Relaxed structures: Mg5Y6Bi

One point defect at a time was put into Mg5Y6Bi: Bi-on-Mg antisite (site 1 of 3); Y vacancy (next to 2 Bi, 6 Mg and 6 Y). The perfect cell has 24 atoms. Its lattice was held, and the atoms relaxed.

A neutral Bi-on-Mg antisite (site 1 of 3) in Mg5Y6Bi (Immm), 24-atom cell, relaxed in r2SCAN:
{"group": "C2/m", "cell": {"a": 9.266, "b": 16.214, "c": 9.266, "beta": 108.72}, "sites": [["Bi", "2d", 0, 0.5, 0.5], ["Bi", "4i", 0.2389, 0, 0.7656], ["Mg", "2a", 0, 0, 0], ["Mg", "4g", 0, 0.3283, 0], ["Mg", "4h", 0, 0.1771, 0.5], ["Mg", "8j", 0.2465, 0.1699, 0.247], ["Y", "4i", 0.1191, 0.5, 0.8661], ["Y", "4i", 0.1306, 0, 0.3835], ["Y", "8j", 0.122, 0.1697, 0.8762], ["Y", "8j", 0.128, 0.3351, 0.3735]]}

A neutral Bi-on-Mg antisite (site 1 of 3) in Mg5Y6Bi (Immm), 24-atom cell, relaxed in PBEsol:
{"group": "C2/m", "cell": {"a": 9.145, "b": 16.014, "c": 9.145, "beta": 108.63}, "sites": [["Bi", "2a", 0, 0, 0], ["Bi", "4i", 0.2392, 0.5, 0.2648], ["Mg", "2d", 0, 0.5, 0.5], ["Mg", "4g", 0, 0.3239, 0], ["Mg", "4h", 0, 0.1708, 0.5], ["Mg", "8j", 0.2469, 0.3307, 0.7474], ["Y", "4i", 0.1192, 0, 0.3665], ["Y", "4i", 0.1304, 0.5, 0.8832], ["Y", "8j", 0.122, 0.33, 0.3764], ["Y", "8j", 0.1278, 0.1653, 0.8734]]}

A neutral Y vacancy (next to 2 Bi, 6 Mg and 6 Y) in Mg5Y6Bi (Immm), 24-atom cell, relaxed in r2SCAN:
23
Lattice="-5.3993 7.5301 0 5.3993 7.5301 0 2.6996 3.7651 -8.1068" pbc="T T T"
Y 5.395 9.408 -5.571
Mg 2.731 11.394 -5.592
Mg 2.659 14.927 -5.519
Mg 2.652 3.835 -5.356
Y -0.003 9.418 -5.396
Y 0.046 5.703 -5.308
Mg 2.734 7.468 -5.231
Y -0.053 13.104 -5.237
Mg 0.034 3.702 -2.876
Y -2.753 9.339 -2.87
Mg 5.352 7.6 -2.751
Y 2.746 9.468 -2.799
Y 2.696 13.183 -2.71
Mg -0.041 11.162 -2.588
Y 2.695 5.643 -2.536
Mg 0.031 7.629 -2.515
Y 0.009 1.913 0
Y -0.011 5.463 0
Mg -2.429 7.707 0
Mg 2.413 7.748 0
Bi -2.421 11.07 0
Bi 2.475 11.17 0
Y 0.039 13.395 0

A neutral Y vacancy (next to 2 Bi, 6 Mg and 6 Y) in Mg5Y6Bi (Immm), 24-atom cell, relaxed in PBEsol:
23
Lattice="-5.3349 7.4282 0 5.3349 7.4282 0 2.6675 3.7141 -8.0071" pbc="T T T"
Y 5.335 9.282 -5.496
Mg 2.697 11.25 -5.546
Mg 2.629 14.713 -5.494
Mg 2.622 3.783 -5.292
Y -0.005 9.288 -5.329
Y 0.055 5.636 -5.225
Mg 2.708 7.37 -5.185
Y -0.054 12.918 -5.16
Mg 0.04 3.656 -2.822
Y -2.722 9.204 -2.847
Y 2.722 9.35 -2.782
Mg 5.289 7.497 -2.715
Y 2.662 13.002 -2.678
Y 2.667 5.568 -2.511
Mg 0.03 7.536 -2.462
Mg -0.039 10.999 -2.513
Y 0.007 1.891 0
Y -0.011 5.365 0
Mg -2.394 7.604 0
Mg 2.376 7.66 0
Bi -2.381 10.911 0
Bi 2.418 11.012 0
Y 0.024 13.226 0
